Relaxed structures: RbCdSbCl6

In RbCdSbCl6, a fraction x of the Cl atoms was replaced by Br. Every composition used one cell of 9 atoms with 6 of these sites, and the atoms and the lattice relaxed.

RbCdSbCl6 (P312), relaxed in r2SCAN (VASP):
{"group": "P312", "cell": {"a": 6.898, "c": 7.173}, "sites": [["Cd", "1d", "1/3", "2/3", 0.5], ["Cl", "6l", 0.0024, 0.3731, 0.2879], ["Rb", "1a", 0, 0, 0], ["Sb", "1f", "2/3", "1/3", 0.5]]}

RbCdSbCl6 (P312), relaxed in optPBE-vdW (VASP):
{"group": "P312", "cell": {"a": 7.018, "c": 6.862}, "sites": [["Cd", "1d", "1/3", "2/3", 0.5], ["Cl", "6l", 0.002, 0.3797, 0.2741], ["Rb", "1a", 0, 0, 0], ["Sb", "1f", "2/3", "1/3", 0.5]]}

RbCdSbCl6 (P312), relaxed in LDA (SIESTA) (doubtful: it relaxed to a cell whose proportions differ from the given one's by over 8%):
{"group": "P312", "cell": {"a": 6.833, "c": 6.233}, "sites": [["Cd", "1d", "1/3", "2/3", 0.5], ["Cl", "6l", 0.008, 0.3981, 0.2492], ["Rb", "1a", 0, 0, 0], ["Sb", "1f", "2/3", "1/3", 0.5]]}

RbCdSbBr2Cl4 (C2), relaxed in PBEsol (VASP):
{"group": "C2", "cell": {"a": 7.048, "b": 11.87, "c": 7.261, "beta": 93.0}, "sites": [["Br", "4c", 0.2086, 0.8134, 0.7357], ["Cd", "2b", 0, 0.3285, 0.5], ["Cl", "4c", 0.1405, 0.4963, 0.7032], ["Cl", "4c", 0.1992, 0.1828, 0.7035], ["Rb", "2a", 0, 0.0227, 0], ["Sb", "2b", 0, 0.6639, 0.5]]}

RbCdSbBr2Cl4 (C2), relaxed in optPBE-vdW (VASP):
{"group": "C2", "cell": {"a": 7.234, "b": 12.095, "c": 7.04, "beta": 93.25}, "sites": [["Br", "4c", 0.2091, 0.8123, 0.7483], ["Cd", "2b", 0, 0.329, 0.5], ["Cl", "4c", 0.1334, 0.4969, 0.7173], ["Cl", "4c", 0.2021, 0.1833, 0.711], ["Rb", "2a", 0, 0.0215, 0], ["Sb", "2b", 0, 0.6646, 0.5]]}

RbCdSbBr3Cl3 (P1), relaxed in optPBE-vdW (VASP) (doubtful: it relaxed to a cell whose proportions differ from the given one's by over 8%):
9
Lattice="-3.5414 6.2834 0.0154 -3.5658 -6.2976 0.013 -0.0295 0.0024 6.8882" pbc="T T T"
Br -4.79 -4.095 1.856
Br -1.277 -2.139 1.865
Cl -4.757 -0.036 2.127
Cd -3.607 -2.078 3.379
Sb -3.599 2.078 3.485
Cl -2.142 -3.681 5.042
Cl -2.151 3.658 5.03
Br -2.968 -0.037 5.279
Rb -6.852 -0.012 6.505

RbCdSbBr5Cl (P1), relaxed in PBEsol (VASP):
9
Lattice="-3.6002 6.0827 0.0798 -3.6067 -6.0864 0.0766 -0.1642 0.0019 7.4442" pbc="T T T"
Rb -7.075 -0.014 0.316
Br -1.571 -2.308 2.056
Br -1.513 2.34 2.06
Cl -4.568 -0.002 2.333
Cd -3.704 -2.047 3.798
Sb -3.703 2.026 3.787
Br -5.928 -2.162 5.422
Br -2.649 -0.027 5.36
Br -5.982 2.183 5.427

RbCdSbBr5Cl (P1), relaxed in optPBE-vdW (VASP) (doubtful: it relaxed to a cell whose proportions differ from the given one's by over 8%):
9
Lattice="-3.6963 6.2285 0.0717 -3.7194 -6.2419 0.0597 -0.1525 0.0075 7.0451" pbc="T T T"
Rb -7.285 -0.024 0.548
Br -1.679 -2.533 1.784
Br -1.641 2.554 1.793
Cl -4.442 0.007 2.017
Sb -3.79 2.072 3.561
Cd -3.798 -2.094 3.66
Br -6.173 -2.099 5.143
Br -2.661 -0.028 5.18
Br -6.22 2.109 5.151

RbCdSbBr6 (P312), relaxed in r2SCAN (VASP):
{"group": "P312", "cell": {"a": 7.241, "c": 7.563}, "sites": [["Br", "6l", 0.0031, 0.372, 0.2855], ["Cd", "1d", "1/3", "2/3", 0.5], ["Rb", "1a", 0, 0, 0], ["Sb", "1f", "2/3", "1/3", 0.5]]}

RbCdSbBr6 (P312), relaxed in PBEsol (VASP):
{"group": "P312", "cell": {"a": 7.18, "c": 7.525}, "sites": [["Br", "6l", 0.0043, 0.3736, 0.2851], ["Cd", "1d", "1/3", "2/3", 0.5], ["Rb", "1a", 0, 0, 0], ["Sb", "1f", "2/3", "1/3", 0.5]]}

RbCdSbBr6 (P312), relaxed in optPBE-vdW (VASP):
{"group": "P312", "cell": {"a": 7.371, "c": 7.252}, "sites": [["Br", "6l", 0.0028, 0.3789, 0.2713], ["Cd", "1d", "1/3", "2/3", 0.5], ["Rb", "1a", 0, 0, 0], ["Sb", "1f", "2/3", "1/3", 0.5]]}
